Relaxed structures: GdFe2B2

One point defect at a time was put into GdFe2B2: Fe vacancy; Gd-on-Fe antisite. The perfect cell has 25 atoms. Its lattice was held, and the atoms relaxed.

A neutral Fe vacancy in GdFe2B2 (I4/mmm), 25-atom cell, spin-polarized, relaxed in PBEsol:
{"group": "I-4", "cell": {"a": 8.004, "c": 9.411}, "sites": [["B", "4e", 0, 0, 0.3433], ["B", "8g", 0.1004, 0.7015, 0.1589], ["B", "8g", 0.1038, 0.7073, 0.8374], ["Fe", "2c", 0, 0.5, 0.25], ["Fe", "8g", 0.0986, 0.2014, 0.2532], ["Fe", "8g", 0.0993, 0.2018, 0.7501], ["Gd", "2a", 0, 0, 0], ["Gd", "8g", 0.0972, 0.6957, 0.5066]]}

A neutral Gd-on-Fe antisite in GdFe2B2 (I4/mmm), 25-atom cell, spin-polarized, relaxed in PBEsol:
25
Lattice="-1.7897 5.3692 -4.7057 5.3692 1.7897 4.7057 1.7897 -5.3692 -4.7057" pbc="T T T"
Fe 1.773 0 -7.202
Fe 0.155 1.859 -6.972
B 0.067 -0.019 -6.191
Gd 1.752 1.608 -4.761
Gd 5.17 1.876 -4.698
Gd 1.75 -1.746 -4.645
B -0.336 3.726 -3.835
B 3.583 -3.611 -3.597
B 0.022 -0.022 -3.159
B 3.537 0.031 -3.151
B 3.915 3.659 -3.195
Gd 1.677 3.416 -2.562
Fe 5.401 0.006 -2.442
Fe 3.467 -1.803 -2.324
Fe -0.025 1.749 -2.266
Fe 1.79 0.038 -2.175
Fe 3.595 1.806 -2.235
B 5.294 -1.776 -1.559
B 1.768 5.533 -1.412
B 1.752 -1.753 -1.01
B 1.76 1.605 -0.889
Gd 3.69 0.041 -0.041
Gd 3.563 3.573 0.046
Fe 3.507 1.798 2.284
Fe 5.43 0.02 2.47
